Crystal record: PbSnPAs (R3m)

The starting structure is that of InP (F-43m), with In replaced by equal parts of Pb and Sn and half of the P replaced by As in one ordered arrangement.

How was it computed?
We optimised the atoms and lattice with plane-wave rev-vdW-DF2 in VASP, keeping the symmetry. We then ran r2SCAN (VASP) on the result.

Computing times, on virtual CPUs of a shared server
Method | k-points | One run
rev-vdW-DF2 (VASP) | 10×10×10 | 4.2 min on 1 CPU
r2SCAN (VASP) | 10×10×10 | 5.4 min on 2 CPUs
One run is the wall time to compute the 4-atom cell from scratch, at fixed geometry with those k-points, plus any analysis of its bands, orbitals and charges, which differs between methods.

A machine-learned potential finds that this structure, once disturbed, distorts and gains at least 15 meV per atom. Spin-orbit coupling is left out of the properties listed below, though the crystal holds Pb. The formation energy's elemental references include orthorhombic P.

Where are the atoms?
The crystal is trigonal (R3m). Its primitive cell in extended XYZ format, in Å:
4
Lattice="2.0446 3.5414 0 -2.0446 3.5414 0 0 -2.361 8.9299" pbc="T T T"
P 0 4.722 5.289
As 0 2.361 1.572
Sn 0 2.361 4.183
Pb 0 0 0.119

Sn has 1 As at 2.61 and 3 P at 2.61 Å.

What does the calculation predict?
Property | rev-vdW-DF2 | r2SCAN
Band gap (eV) | 0.06 | 0.34
Formation energy (eV/atom) | 0.123 | n/a
Volume per atom (Å³) | 32.33 | n/a

In Quantum ESPRESSO, rev-vdW-DF2 gives a band gap of 0.14 eV.

What is known of its stability?
In rev-vdW-DF2 it is unstable against its elements.